Relaxed structures: Ti2NbCu6Al3

Biaxial strain was applied to Ti2NbCu6Al3 in the (001) plane. Positive strain is tensile. The atoms and the rest of the lattice relaxed, so that the only stress is the imposed one.

Ti2NbCu6Al3 (P4/mmm), spin-polarized, relaxed in PBEsol:
{"group": "P4/mmm", "cell": {"a": 2.841, "c": 19.977}, "sites": [["Al", "1a", 0, 0, 0], ["Al", "2g", 0, 0, 0.3303], ["Cu", "2h", 0.5, 0.5, 0.0769], ["Cu", "2h", 0.5, 0.5, 0.2538], ["Cu", "2h", 0.5, 0.5, 0.4064], ["Nb", "1b", 0, 0, 0.5], ["Ti", "2g", 0, 0, 0.1652]]}

Ti2NbCu6Al3 (P4/mmm), spin-polarized, relaxed in r2SCAN (doubtful):
{"group": "P4/mmm", "cell": {"a": 2.86, "c": 19.998}, "sites": [["Al", "1a", 0, 0, 0], ["Al", "2g", 0, 0, 0.3308], ["Cu", "2h", 0.5, 0.5, 0.0755], ["Cu", "2h", 0.5, 0.5, 0.2552], ["Cu", "2h", 0.5, 0.5, 0.4058], ["Nb", "1b", 0, 0, 0.5], ["Ti", "2g", 0, 0, 0.1656]]}

Ti2NbCu6Al3 (P4/mmm), spin-polarized, relaxed in HSE06 (doubtful):
{"group": "P4/mmm", "cell": {"a": 2.852, "c": 20.478}, "sites": [["Al", "1a", 0, 0, 0], ["Al", "2g", 0, 0, 0.3318], ["Cu", "2h", 0.5, 0.5, 0.0763], ["Cu", "2h", 0.5, 0.5, 0.2557], ["Cu", "2h", 0.5, 0.5, 0.407], ["Nb", "1b", 0, 0, 0.5], ["Ti", "2g", 0, 0, 0.166]]}

Ti2NbCu6Al3 (P4/mmm), -0.5% biaxial strain in the (001) plane, spin-polarized, relaxed in PBEsol:
{"group": "P4/mmm", "cell": {"a": 2.827, "c": 20.105}, "sites": [["Al", "1a", 0, 0, 0], ["Al", "2g", 0, 0, 0.3302], ["Cu", "2h", 0.5, 0.5, 0.0769], ["Cu", "2h", 0.5, 0.5, 0.2537], ["Cu", "2h", 0.5, 0.5, 0.4064], ["Nb", "1b", 0, 0, 0.5], ["Ti", "2g", 0, 0, 0.1651]]}

Ti2NbCu6Al3 (P4/mmm), -0.5% biaxial strain in the (001) plane, spin-polarized, relaxed in r2SCAN (doubtful):
{"group": "P4/mmm", "cell": {"a": 2.846, "c": 20.11}, "sites": [["Al", "1a", 0, 0, 0], ["Al", "2g", 0, 0, 0.3307], ["Cu", "2h", 0.5, 0.5, 0.0756], ["Cu", "2h", 0.5, 0.5, 0.2551], ["Cu", "2h", 0.5, 0.5, 0.4058], ["Nb", "1b", 0, 0, 0.5], ["Ti", "2g", 0, 0, 0.1655]]}

Ti2NbCu6Al3 (P4/mmm), -0.5% biaxial strain in the (001) plane, spin-polarized, relaxed in HSE06 (doubtful):
{"group": "P4/mmm", "cell": {"a": 2.843, "c": 20.565}, "sites": [["Al", "1a", 0, 0, 0], ["Al", "2g", 0, 0, 0.3315], ["Cu", "2h", 0.5, 0.5, 0.0764], ["Cu", "2h", 0.5, 0.5, 0.2555], ["Cu", "2h", 0.5, 0.5, 0.407], ["Nb", "1b", 0, 0, 0.5], ["Ti", "2g", 0, 0, 0.1659]]}

Ti2NbCu6Al3 (P4/mmm), -1% biaxial strain in the (001) plane, spin-polarized, relaxed in PBEsol:
{"group": "P4/mmm", "cell": {"a": 2.813, "c": 20.237}, "sites": [["Al", "1a", 0, 0, 0], ["Al", "2g", 0, 0, 0.3301], ["Cu", "2h", 0.5, 0.5, 0.077], ["Cu", "2h", 0.5, 0.5, 0.2535], ["Cu", "2h", 0.5, 0.5, 0.4064], ["Nb", "1b", 0, 0, 0.5], ["Ti", "2g", 0, 0, 0.165]]}

Ti2NbCu6Al3 (P4/mmm), -1% biaxial strain in the (001) plane, spin-polarized, relaxed in r2SCAN (doubtful):
{"group": "P4/mmm", "cell": {"a": 2.832, "c": 20.229}, "sites": [["Al", "1a", 0, 0, 0], ["Al", "2g", 0, 0, 0.3306], ["Cu", "2h", 0.5, 0.5, 0.0757], ["Cu", "2h", 0.5, 0.5, 0.2549], ["Cu", "2h", 0.5, 0.5, 0.4058], ["Nb", "1b", 0, 0, 0.5], ["Ti", "2g", 0, 0, 0.1653]]}

Ti2NbCu6Al3 (P4/mmm), -1% biaxial strain in the (001) plane, spin-polarized, relaxed in HSE06 (doubtful):
{"group": "P4/mmm", "cell": {"a": 2.828, "c": 20.71}, "sites": [["Al", "1a", 0, 0, 0], ["Al", "2g", 0, 0, 0.3312], ["Cu", "2h", 0.5, 0.5, 0.0766], ["Cu", "2h", 0.5, 0.5, 0.2552], ["Cu", "2h", 0.5, 0.5, 0.407], ["Nb", "1b", 0, 0, 0.5], ["Ti", "2g", 0, 0, 0.1657]]}

Ti2NbCu6Al3 (P4/mmm), -1.5% biaxial strain in the (001) plane, spin-polarized, relaxed in PBEsol:
{"group": "P4/mmm", "cell": {"a": 2.798, "c": 20.371}, "sites": [["Al", "1a", 0, 0, 0], ["Al", "2g", 0, 0, 0.33], ["Cu", "2h", 0.5, 0.5, 0.077], ["Cu", "2h", 0.5, 0.5, 0.2534], ["Cu", "2h", 0.5, 0.5, 0.4064], ["Nb", "1b", 0, 0, 0.5], ["Ti", "2g", 0, 0, 0.1649]]}

Ti2NbCu6Al3 (P4/mmm), -1.5% biaxial strain in the (001) plane, spin-polarized, relaxed in r2SCAN (doubtful):
{"group": "P4/mmm", "cell": {"a": 2.818, "c": 20.357}, "sites": [["Al", "1a", 0, 0, 0], ["Al", "2g", 0, 0, 0.3305], ["Cu", "2h", 0.5, 0.5, 0.0758], ["Cu", "2h", 0.5, 0.5, 0.2548], ["Cu", "2h", 0.5, 0.5, 0.4058], ["Nb", "1b", 0, 0, 0.5], ["Ti", "2g", 0, 0, 0.1652]]}

Ti2NbCu6Al3 (P4/mmm), -1.5% biaxial strain in the (001) plane, spin-polarized, relaxed in HSE06 (doubtful):
{"group": "P4/mmm", "cell": {"a": 2.814, "c": 20.841}, "sites": [["Al", "1a", 0, 0, 0], ["Al", "2g", 0, 0, 0.331], ["Cu", "2h", 0.5, 0.5, 0.0767], ["Cu", "2h", 0.5, 0.5, 0.255], ["Cu", "2h", 0.5, 0.5, 0.407], ["Nb", "1b", 0, 0, 0.5], ["Ti", "2g", 0, 0, 0.1656]]}

Ti2NbCu6Al3 (P4/mmm), -1.5% biaxial strain in the (001) plane, other dimensions held, spin-polarized, relaxed in PBEsol:
{"group": "P4/mmm", "cell": {"a": 2.798, "c": 19.977}, "sites": [["Al", "1a", 0, 0, 0], ["Al", "2g", 0, 0, 0.3299], ["Cu", "2h", 0.5, 0.5, 0.0768], ["Cu", "2h", 0.5, 0.5, 0.2536], ["Cu", "2h", 0.5, 0.5, 0.406], ["Nb", "1b", 0, 0, 0.5], ["Ti", "2g", 0, 0, 0.165]]}

Ti2NbCu6Al3 (P4/mmm), -1.5% biaxial strain in the (001) plane, other dimensions held, spin-polarized, relaxed in r2SCAN (doubtful):
{"group": "P4/mmm", "cell": {"a": 2.818, "c": 19.997}, "sites": [["Al", "1a", 0, 0, 0], ["Al", "2g", 0, 0, 0.3304], ["Cu", "2h", 0.5, 0.5, 0.0755], ["Cu", "2h", 0.5, 0.5, 0.2549], ["Cu", "2h", 0.5, 0.5, 0.4055], ["Nb", "1b", 0, 0, 0.5], ["Ti", "2g", 0, 0, 0.1653]]}

Ti2NbCu6Al3 (P4/mmm), -1.5% biaxial strain in the (001) plane, other dimensions held, spin-polarized, relaxed in HSE06 (doubtful):
{"group": "P4/mmm", "cell": {"a": 2.814, "c": 20.407}, "sites": [["Al", "1a", 0, 0, 0], ["Al", "2g", 0, 0, 0.3311], ["Cu", "2h", 0.5, 0.5, 0.0762], ["Cu", "2h", 0.5, 0.5, 0.2553], ["Cu", "2h", 0.5, 0.5, 0.4065], ["Nb", "1b", 0, 0, 0.5], ["Ti", "2g", 0, 0, 0.1657]]}
